Orthorhombic YCo2B2 from first principles

The starting structure is a calculated one from the Alexandria database (agm002136928).

How was it computed?
The geometry is from r2SCAN (our DFT code, 500 eV cutoff) under symmetry constraints. Values from PBEsol (our DFT code) follow a separate relaxation.

Computing times, on virtual CPUs of a shared AMD EPYC server
Method | k-points | One run
r2SCAN (our DFT code) | 8×8×8 | 93 s on 1 CPU
PBEsol (our DFT code) | 8×8×8 | 50 s on 1 CPU
r2SCAN-L (VASP) | 8×8×8 | not given
r2SCAN+rVV10 (VASP) | 8×8×8 | not given
HSE06 (our DFT code) | 8×8×8 | 93 s on 8 CPUs
HSE12s (our DFT code) | 8×8×8 | 1.8 min on 8 CPUs
One run is the wall time to compute the 10-atom cell from scratch, at fixed geometry with those k-points, plus any analysis of its bands, orbitals and charges, which differs between methods.

The properties listed below are for a state with no moment on Co. The resistivity is only the part that phonons cause in a perfect, ordered crystal, by the Boltzmann equation with harmonic phonons and no thermal expansion. In tests, half of 74 compounds measured 1.1 to 2 times r2SCAN's value, or 1.2 to 2.1 times PBEsol's, in part from their defects. A quarter measured more, carbides often several times as much, and a few about a third less than was computed. The mean over directions is the inverse of the mean conductivity, and is near a polycrystal's value.

What does the calculation predict?
Property | r2SCAN | PBEsol
Formation energy (eV/atom) | −0.494 | −0.568
Volume per atom (Å³) | 11.88 | 11.70
Resistivity from phonons at 300 K (mean over directions), in μΩ cm | 35.3 | 38.0
Bulk modulus (GPa) | n/a | 188

It has no band gap in r2SCAN, and the states at the Fermi level are mainly Co d and Y d. It has none in HSE06 or HSE12s either.

What has been measured?
A sample of this composition has been made, with a cell that fits I4/mmm (Niihara et al., 1974).

What is known of its stability?
At 0 K, r2SCAN finds no imaginary vibration in a supercell of 80 atoms.

Where are the atoms?
{"space_group": "Fddd (No. 70, origin choice 1)", "abc_angstrom": [5.595, 8.654, 9.818], "angles": [90, 90, 90], "sites": [["B", "16f", 0, 0.1795, 0], ["Co", "16g", 0, 0, 0.1267], ["Y", "8b", 0, 0, 0.5]]}